Relaxed structures: Sc2MnSe4

One point defect at a time was put into Sc2MnSe4: Sc vacancy; Se vacancy. The perfect cell has 28 atoms. Its lattice was held, and the atoms relaxed.

A neutral Se vacancy in Sc2MnSe4 (Fd-3m), 28-atom cell, spin-polarized, relaxed in PBE (VASP):
27
Lattice="-5.5728 -5.5728 0 -5.5728 5.5728 0 0 0 -11.1456" pbc="T T T"
Se -6.902 1.329 -9.772
Sc -7.002 -1.401 -9.683
Sc -4.172 1.429 -9.683
Se -4.144 4.144 -9.739
Se -4.262 -1.311 -9.58
Se -1.441 1.441 -9.647
Mn -8.319 2.746 -8.276
Se -6.999 -1.447 -6.982
Se -4.126 1.426 -6.982
Sc -4.122 4.122 -7.047
Sc -1.42 1.42 -6.943
Mn -6.715 1.142 -6.762
Se -9.767 1.31 -6.816
Se -6.883 4.194 -6.816
Sc -9.66 1.041 -4.165
Se -1.218 1.218 -4.207
Se -4.027 4.027 -4.239
Sc -6.613 4.087 -4.165
Se -7.036 1.463 -4.15
Mn -2.618 2.618 -2.655
Se -4.101 -4.073 -1.505
Se -1.5 -1.472 -1.505
Sc -6.937 1.365 -1.398
Se -6.812 -1.356 -1.303
Se -4.217 1.239 -1.303
Sc -4.158 -1.415 -0.972
Mn -0.035 0.035 -0.056
